Monoclinic GaIn4AsPSb3 from first principles

This crystal was built from GaAl4As2Sb3 (R3m; itself made from AlSb by substitution) by replacing Al by In, then replacing 50% of the As by P in an ordered pattern.

How was it computed?
We optimised the atoms and lattice with plane-wave r2SCAN in VASP, keeping the symmetry. For comparison we relaxed it with PBEsol (VASP) and the machine-learned potential PET-MAD-S 1.6.

Computing times, on virtual CPUs of a shared Intel Xeon server
Method | k-points | One run
r2SCAN (VASP) | 5×3×1 | 7.2 min on 4 CPUs
PBEsol (VASP) | 5×3×1 | 7.1 min on 2 CPUs
HSE06 (VASP) | 3×2×1 | 5 min on 16 CPUs
HSE12 (VASP) | 3×2×1 | 6.7 min on 16 CPUs
PET-MAD-S 1.6 | n/a | under 1 s on 1 CPU
One run is the wall time to compute the 20-atom cell from scratch, at fixed geometry with those k-points, plus any analysis of its bands, orbitals and charges, which differs between methods.

The formation energy's elemental references include orthorhombic P.

Where are the atoms?
The crystal is monoclinic (Pm). Its primitive cell in extended XYZ format, in Å:
20
Lattice="4.4425 0 0 0 7.6295 0.0124 0 -2.514 18.0932" pbc="T T T"
In 0 0.001 0.095
In 2.221 3.821 0.22
In 0 2.504 14.357
In 2.221 -1.197 14.323
In 0 0.033 10.989
In 2.221 3.831 10.949
In 2.221 6.321 3.537
In 0 2.592 3.539
Ga 2.221 1.288 7.221
Ga 0 5.116 7.251
P 0 0.013 13.545
P 2.221 3.811 2.774
As 2.221 3.828 13.579
As 0 0.006 2.731
Sb 0 2.535 17.193
Sb 2.221 -1.22 17.153
Sb 2.221 1.272 9.877
Sb 0 5.109 9.897
Sb 2.221 6.365 6.384
Sb 0 2.567 6.388

What does the calculation predict?
Property | r2SCAN | PBEsol | PET-MAD-S 1.6
Formation energy (eV/atom) | −0.253 | −0.095 | −0.257
Volume per atom (Å³) | 30.67 | 30.24 | 30.47
Bulk modulus (GPa) | n/a | n/a | 49

It has no band gap in r2SCAN. mBJ in the program VASP has no result, as it failed a test of convergence. TM in the program VASP has no result, as its relaxation didn't settle in 14 steps.

What is known of its stability?
At 0 K, PET-MAD-S 1.6 finds no imaginary vibration in a supercell of 40 atoms.